Relaxed structures: LuWO4Cl

In LuWO4Cl, one Cl atom in 4 was replaced by F, Te or I. All runs used one cell of 28 atoms, in which the atoms and the lattice relaxed.

LuWO4Cl (P-1), relaxed in PBEsol:
{"group": "P-1", "cell": {"a": 6.03, "b": 6.699, "c": 6.731, "alpha": 74.16, "beta": 65.34, "gamma": 78.95}, "sites": [["Cl", "2i", 0.1476, 0.2695, 0.9118], ["Lu", "2i", 0.2996, 0.3183, 0.2021], ["O", "2i", 0.0753, 0.6848, 0.554], ["O", "2i", 0.376, 0.6534, 0.119], ["O", "2i", 0.3846, 0.9885, 0.3056], ["O", "2i", 0.4632, 0.3703, 0.4207], ["W", "2i", 0.3854, 0.7137, 0.3713]]}

F substituting for Cl in LuWO4Cl (P-1), 1 in 4, relaxed in PBEsol:
28
Lattice="-3.5393 5.8887 0.0466 -1.0656 -4.6562 6.5124 7.4561 1.8415 6.1807" pbc="T T T"
W -0.315 4.184 1.814
Cl 1.076 -0.072 1.851
O -1.65 2.99 2.392
O -0.37 4.307 4.019
O 3.47 1.867 4.076
O 2.821 4.544 4.238
O -2.656 1.557 4.255
Lu 1.134 5.897 4.314
Lu -1.278 -0.234 4.422
O 0.41 -1.625 4.496
F -0.191 1.622 4.483
W -1.745 3.151 4.606
O 4.477 3.572 6.167
O 4.417 -0.16 6.393
O -1.445 3.109 6.354
O -1.612 -0.402 6.568
Cl 2.494 1.447 8.04
W 4.647 -0.116 8.15
Lu 4.189 3.371 8.296
Lu 1.764 -2.832 8.426
O 0.062 -1.491 8.426
O 2.561 4.78 8.359
O 5.428 1.552 8.475
O 3.34 -1.341 8.736
O -0.608 1.194 8.687
O 4.522 0.106 10.336
W 3.204 -1.116 10.922
Cl 1.77 3.174 11.056

Te substituting for Cl in LuWO4Cl (P-1), 1 in 4, spin-polarized, relaxed in PBEsol:
28
Lattice="-3.4557 5.8871 0.0798 -1.2477 -4.7428 6.5783 7.4664 1.9883 6.1163" pbc="T T T"
Cl 1.039 0.069 1.772
W -0.333 4.257 1.856
O -1.646 3.011 2.419
O 3.553 1.963 3.973
O -0.526 4.511 3.995
O 2.876 4.619 4.179
O 0.169 -1.713 4.322
O -2.576 1.534 4.262
Lu 1.16 5.938 4.313
Lu -1.516 -0.368 4.55
W -1.797 3.216 4.594
Te 0.688 1.606 4.998
O 4.522 3.65 6.107
O 4.324 -0.097 6.365
O -1.609 3.249 6.365
O -1.848 -0.497 6.677
W 4.535 -0.095 8.126
Cl 2.464 1.556 8.1
Lu 4.241 3.465 8.235
O 2.519 4.772 8.349
Lu 1.606 -2.803 8.418
O 5.335 1.563 8.488
O -0.131 -1.496 8.577
O 3.202 -1.301 8.698
O -0.752 1.177 8.729
O 4.41 0.081 10.339
W 3.088 -1.118 10.922
Cl 1.687 3.108 11.115

I substituting for Cl in LuWO4Cl (P-1), 1 in 4, relaxed in PBEsol:
28
Lattice="-3.5561 5.9247 0.0367 -1.1008 -4.7126 6.5003 7.5482 1.8762 6.156" pbc="T T T"
Cl 1.081 -0.065 1.596
W -0.372 4.256 1.788
O -1.672 3.032 2.389
O 3.636 1.86 4.048
O -0.525 4.513 3.992
O 2.894 4.508 4.244
Lu 1.216 5.898 4.218
O 0.24 -1.72 4.293
O -2.515 1.564 4.255
Lu -1.424 -0.34 4.41
W -1.826 3.283 4.584
I 0.697 1.642 4.923
O 4.573 3.563 6.164
O 4.436 -0.154 6.317
O -1.686 3.353 6.348
O -1.682 -0.545 6.532
W 4.651 -0.155 8.075
Cl 2.543 1.458 8.105
Lu 4.256 3.414 8.289
O 2.552 4.768 8.258
O 5.42 1.524 8.433
Lu 1.671 -2.831 8.46
O -0.005 -1.432 8.492
O -0.69 1.219 8.609
O 3.339 -1.365 8.668
O 4.568 0.032 10.298
W 3.27 -1.178 10.904
Cl 1.833 3.136 11.013
